Crystal record: Pb2Zn3STe4 (R3m)

This crystal was derived from Cd2Zn3STe4 (R3m; itself made from ZnTe by substitution) by replacing Cd by Pb.

Structure relaxed by r2SCAN in the program VASP. Also run on that structure: the hybrid HSE06 (VASP). Relaxed separately: PBEsol (VASP) and the machine-learned potential PET-MAD-S 1.6.

Computing times, on virtual CPUs of a shared Intel Xeon server
Method | k-points | One run
r2SCAN (VASP) | 6×6×6 | 4.1 min on 8 CPUs
PBEsol (VASP) | 6×6×6 | 2.8 min on 2 CPUs
MS2 (VASP) | 6×6×6 | 24 min on 4 CPUs
HSE06 (VASP) | 4×4×4 | 13 min on 16 CPUs
PET-MAD-S 1.6 | n/a | under 1 s on 1 CPU
One run is the wall time to compute the 10-atom cell from scratch, at fixed geometry with those k-points, plus any analysis of its bands, orbitals and charges, which differs between methods.

A machine-learned potential finds that this structure, once disturbed, distorts and gains at least 61 meV per atom. Spin-orbit coupling is left out of the properties listed below, though the crystal holds Pb and Te. The formation energy's elemental references include the S8 molecule.

Property | Method and value
Band gap (eV) | r2SCAN gives 0.48, HSE06 gives 0.90, PBEsol gives 0.23
Formation energy (eV/atom) | r2SCAN gives −0.437, PBEsol gives −0.274, PET-MAD-S 1.6 gives −0.464
Volume per atom (Å³) | r2SCAN gives 32.54, PBEsol gives 31.53, PET-MAD-S 1.6 gives 32.58
Harmonic-mean electron mass (m_e) | r2SCAN gives 0.702
Harmonic-mean hole mass (m_e) | r2SCAN gives 0.33

In r2SCAN the gap is indirect; the valence edge is mainly Te p.

At 0 K, PET-MAD-S 1.6 finds a vibration that is very soft or unstable.

The crystal is trigonal, R3m (No. 160, hexagonal axes), with a = 4.255 Å, c = 62.243 Å. Its sites are S 3a (0, 0, 0.7502); Zn 3a (0, 0, 0.9005), 3a (0, 0, 0.0898), 3a (0, 0, 0.7112); Pb 3a (0, 0, 0.3060), 3a (0, 0, 0.4958); Te 3a (0, 0, 0.9447), 3a (0, 0, 0.5535), 3a (0, 0, 0.1346), 3a (0, 0, 0.3636).